Relaxed structures: TiMoN2

In TiMoN2, every Ti atom was replaced by V, Zr or Ru. Each began in the structure of TiMoN2, and the atoms and the lattice relaxed within its symmetry.

VMoN2 (P4/mmm), held on the lattice of TiMoN2, spin-polarized, relaxed in PBEsol (VASP):
{"group": "P4/mmm", "cell": {"a": 3.001, "c": 4.263}, "sites": [["Mo", "1d", 0.5, 0.5, 0.5], ["N", "1b", 0, 0, 0.5], ["N", "1c", 0.5, 0.5, 0], ["V", "1a", 0, 0, 0]]}
